Crystal record: V2Se5 (C2/c)

This crystal was modelled from Nb2O5 (C2/c) by replacing O by Se, then replacing Nb by V.

How was it computed?
Our DFT code relaxed the cell in PBEsol, with our DFT code's soft PAW datasets, plane waves to 420 eV, Gaussian smearing of 0.1 eV. That geometry also served for the hybrid HSE06 (VASP). A copy was also relaxed with the machine-learned potential PET-OMat-S and r2SCAN (our DFT code).

Computing times, on virtual CPUs of a shared AMD EPYC server
Method | k-points | One run
PBEsol (our DFT code) | 5×5×5 | 72 s on 2 CPUs
r2SCAN (our DFT code) | 5×5×5 | 2.2 min on 2 CPUs
HSE06 (our DFT code) | 5×5×5 | 2.5 min on 16 CPUs
HSE12s (our DFT code) | 5×5×5 | 3.2 min on 16 CPUs
HSE06 (VASP) | 3×3×3 | not given
PET-OMat-S | n/a | under 1 s on 1 CPU
PBEsol+DMFT (w2dynamics) | 6×6×6 | not given
One run is the wall time to compute the 14-atom cell from scratch, at fixed geometry with those k-points, plus any analysis of its bands, orbitals and charges, which differs between methods. DMFT's k-points and times are for primitive cells, which can have fewer atoms, and one run covers its bands and all the iterations of its loop.

The density of states is a broadened average over interpolated bands, and can be 20% or more from the value at the Fermi level itself. Bulk V2Se5 was computed with parallel spins. At its relaxed geometry under PBEsol, one antiparallel start ends about 30 meV per magnetic atom higher, and no other order was tried.

What does the calculation predict?
Property | Method and value
Band gap (eV) | PBEsol gives 0.00, HSE06 gives 0.00, r2SCAN gives 0.11
Formation energy (eV/atom) | PBEsol gives −0.461, PET-OMat-S gives −0.449
Spin moment per atom (μB) | PBEsol gives 0.21, HSE06 gives 0.56, r2SCAN gives 0.57
Volume per atom (Å³) | PBEsol gives 20.27, PET-OMat-S gives 21.42
Bulk modulus (GPa) | PET-OMat-S gives 57
Density of states within 0.4 eV of E_F (states/eV per atom) | PBEsol gives 0.73

It has no band gap in PBEsol, and the states at the Fermi level are mainly V d and Se p. Dynamical mean-field theory (PBEsol+DMFT in w2dynamics; U = 4.9 eV and J = 0.64 eV on V d; a static U of 3 eV on Se p) describes the paramagnet at 600 K. Such results depend on U and J, and some true Mott insulators stay metals. The paramagnet is a metal whose quasiparticles are damped, so its mass enhancement is rough. It has a mass enhancement of 2.2 and unscreened d moments of up to 1.1 μB.

What is known of its stability?
At 0 K, PET-OMat-S finds no imaginary vibration in a supercell of 28 atoms.

Where are the atoms?
The crystal is monoclinic, C2/c (No. 15), with a = 15.548 Å, b = 6.077 Å, c = 6.201 Å, β = 104.3°. Its sites are Se 4e (0, 0.141, 1/4), 8f (0.3800, 0.112, 0.108), 8f (0.1954, 0.115, 0.658); V 8f (0.1443, 0.251, 0.265).